Relaxed structures: Ga2B4As3Sb3

One point defect at a time was put into Ga2B4As3Sb3: As-on-B antisite (site 2 of 4); Ga vacancy (next to 4 As); As vacancy (next to 1 B). The perfect cell has 36 atoms. Its lattice was held, and the atoms relaxed.

A neutral As-on-B antisite (site 2 of 4) in Ga2B4As3Sb3 (P3m1), 36-atom cell, spin-polarized, relaxed in r2SCAN (VASP):
{"group": "P31m", "cell": {"a": 6.508, "c": 18.562}, "sites": [["As", "1a", 0, 0, 0.3224], ["As", "1a", 0, 0, 0.4529], ["As", "2b", "1/3", "2/3", 0.3362], ["As", "3c", 0, 0.3331, 0.0105], ["As", "3c", 0, 0.6635, 0.1902], ["B", "2b", "1/3", "2/3", 0.447], ["B", "3c", 0, 0.3383, 0.6165], ["B", "3c", 0, 0.6604, 0.3012], ["B", "3c", 0, 0.6684, 0.7788], ["Ga", "1a", 0, 0, 0.9605], ["Ga", "2b", "1/3", "2/3", 0.9602], ["Ga", "3c", 0, 0.3308, 0.1403], ["Sb", "1a", 0, 0, 0.8199], ["Sb", "2b", "1/3", "2/3", 0.8187], ["Sb", "3c", 0, 0.3854, 0.4961], ["Sb", "3c", 0, 0.6702, 0.6565]]}

A neutral As-on-B antisite (site 2 of 4) in Ga2B4As3Sb3 (P3m1), 36-atom cell, spin-polarized, relaxed in PBEsol (VASP):
{"group": "P31m", "cell": {"a": 6.48, "c": 18.534}, "sites": [["As", "1a", 0, 0, 0.3217], ["As", "1a", 0, 0, 0.4529], ["As", "2b", "1/3", "2/3", 0.3364], ["As", "3c", 0, 0.3332, 0.0103], ["As", "3c", 0, 0.6634, 0.1909], ["B", "2b", "1/3", "2/3", 0.4472], ["B", "3c", 0, 0.3381, 0.6167], ["B", "3c", 0, 0.6599, 0.3019], ["B", "3c", 0, 0.6684, 0.7785], ["Ga", "1a", 0, 0, 0.9597], ["Ga", "2b", "1/3", "2/3", 0.9593], ["Ga", "3c", 0, 0.3308, 0.14], ["Sb", "1a", 0, 0, 0.8194], ["Sb", "2b", "1/3", "2/3", 0.8181], ["Sb", "3c", 0, 0.3856, 0.4966], ["Sb", "3c", 0, 0.6704, 0.6566]]}

A neutral Ga vacancy (next to 4 As) in Ga2B4As3Sb3 (P3m1), 36-atom cell, relaxed in r2SCAN (VASP):
{"group": "P31m", "cell": {"a": 6.508, "c": 18.562}, "sites": [["As", "1a", 0, 0, 0.0245], ["As", "2b", "1/3", "2/3", 0.0118], ["As", "3c", 0, 0.2869, 0.1896], ["As", "3c", 0, 0.6666, 0.3369], ["B", "1a", 0, 0, 0.6131], ["B", "2b", "1/3", "2/3", 0.6133], ["B", "3c", 0, 0.328, 0.3002], ["B", "3c", 0, 0.333, 0.7771], ["B", "3c", 0, 0.6655, 0.4489], ["Ga", "2b", "1/3", "2/3", 0.1453], ["Ga", "3c", 0, 0.6809, 0.9624], ["Sb", "1a", 0, 0, 0.4892], ["Sb", "2b", "1/3", "2/3", 0.49], ["Sb", "3c", 0, 0.3333, 0.6536], ["Sb", "3c", 0, 0.667, 0.8181]]}

A neutral Ga vacancy (next to 4 As) in Ga2B4As3Sb3 (P3m1), 36-atom cell, relaxed in PBEsol (VASP):
{"group": "P31m", "cell": {"a": 6.48, "c": 18.534}, "sites": [["As", "1a", 0, 0, 0.0296], ["As", "2b", "1/3", "2/3", 0.0119], ["As", "3c", 0, 0.2807, 0.1895], ["As", "3c", 0, 0.666, 0.3367], ["B", "1a", 0, 0, 0.6128], ["B", "2b", "1/3", "2/3", 0.6131], ["B", "3c", 0, 0.3279, 0.3005], ["B", "3c", 0, 0.3332, 0.7767], ["B", "3c", 0, 0.6652, 0.4489], ["Ga", "2b", "1/3", "2/3", 0.1457], ["Ga", "3c", 0, 0.6852, 0.9619], ["Sb", "1a", 0, 0, 0.489], ["Sb", "2b", "1/3", "2/3", 0.49], ["Sb", "3c", 0, 0.3334, 0.6533], ["Sb", "3c", 0, 0.6673, 0.8177]]}

A neutral As vacancy (next to 1 B) in Ga2B4As3Sb3 (P3m1), 36-atom cell, spin-polarized, relaxed in r2SCAN (VASP):
{"group": "P31m", "cell": {"a": 6.508, "c": 18.562}, "sites": [["As", "2b", "1/3", "2/3", 0.1902], ["As", "3c", 0, 0.3297, 0.3368], ["As", "3c", 0, 0.6671, 0.0131], ["B", "1a", 0, 0, 0.312], ["B", "1a", 0, 0, 0.7769], ["B", "2b", "1/3", "2/3", 0.3012], ["B", "2b", "1/3", "2/3", 0.7761], ["B", "3c", 0, 0.3334, 0.4489], ["B", "3c", 0, 0.6668, 0.6127], ["Ga", "3c", 0, 0.3308, 0.9609], ["Ga", "3c", 0, 0.73, 0.145], ["Sb", "1a", 0, 0, 0.6535], ["Sb", "2b", "1/3", "2/3", 0.6531], ["Sb", "3c", 0, 0.3344, 0.8175], ["Sb", "3c", 0, 0.6672, 0.4896]]}

A neutral As vacancy (next to 1 B) in Ga2B4As3Sb3 (P3m1), 36-atom cell, spin-polarized, relaxed in PBEsol (VASP):
{"group": "P31m", "cell": {"a": 6.48, "c": 18.534}, "sites": [["As", "2b", "1/3", "2/3", 0.1892], ["As", "3c", 0, 0.3308, 0.3354], ["As", "3c", 0, 0.6669, 0.0149], ["B", "1a", 0, 0, 0.3098], ["B", "1a", 0, 0, 0.7767], ["B", "2b", "1/3", "2/3", 0.3003], ["B", "2b", "1/3", "2/3", 0.7761], ["B", "3c", 0, 0.3321, 0.4483], ["B", "3c", 0, 0.6664, 0.6124], ["Ga", "3c", 0, 0.3302, 0.9615], ["Ga", "3c", 0, 0.7388, 0.1478], ["Sb", "1a", 0, 0, 0.6531], ["Sb", "2b", "1/3", "2/3", 0.653], ["Sb", "3c", 0, 0.3343, 0.8174], ["Sb", "3c", 0, 0.6668, 0.4891]]}
